Computed properties of CsCl3 (R-3m)

CsCl3 was modelled from KCl3 (R-3m) by replacing K by Cs.

Method
The geometry is from HSE06 (VASP, 520 eV cutoff) under symmetry constraints. Single-point runs followed with rSCAN (Quantum ESPRESSO). Values from r2SCAN (VASP) and the machine-learned potential MACE-MPA-0+D3(BJ) follow a separate relaxation.

Computing times, on virtual CPUs of a shared Intel Xeon server
Method | k-points | One run
HSE06 (VASP) | 4×4×4 | not given
r2SCAN (VASP) | 7×7×7 | not given
rSCAN (Quantum ESPRESSO) | 7×7×7 | 19 min on 2 CPUs
DD-r2SCANH (VASP) | 4×4×4 | not given
MACE-MPA-0+D3(BJ) | n/a | under 1 s on 1 CPU
One run is the wall time to compute the 4-atom cell from scratch, at fixed geometry with those k-points, plus any analysis of its bands, orbitals and charges, which differs between methods. One run of DD-r2SCANH (VASP) leaves out the run for its permittivity. Semilocal runs correct the energies, forces and stresses of HSE06 (VASP) for a coarse k-mesh, and a single run's time leaves them out.

Structure
The crystal is trigonal (R-3m). Its primitive cell in extended XYZ format, in Å:
4
Lattice="-2.8647 4.9618 0 2.8647 4.9618 0 -2.8647 -1.6539 -7.0828" pbc="T T T"
Cl -2.865 1.654 -3.541
Cl -2.865 1.654 -5.81
Cl 0 6.616 -1.273
Cs 0 0 0

Cs has 6 Cl at 3.54 Å.

Properties
Property | HSE06 | r2SCAN | MACE-MPA-0+D3(BJ) | rSCAN
Band gap (eV) | 4.12 | 2.93 | n/a | 2.99
Formation energy (eV/atom) | −1.045 | −1.174 | −1.249 | n/a
Volume per atom (Å³) | 50.34 | 49.56 | 48.60 | n/a
Harmonic-mean electron mass (m_e) | n/a | 2.382 | n/a | n/a
Highest TO phonon at Γ (cm⁻¹) | n/a | 268 | 265 | n/a

In HSE06 the gap is indirect; the valence edge is mainly Cl p; the conduction edge is mainly Cl p. The hybrid DD-r2SCANH in the program VASP disagrees on the band gap, giving 6.53 eV. Local-orbital LDA in the program PySCF disagrees on the harmonic-mean electron mass, giving 1.394 m_e.

Stability
At 0 K, PBEsol in the program VASP finds almost no stiffness against one strain.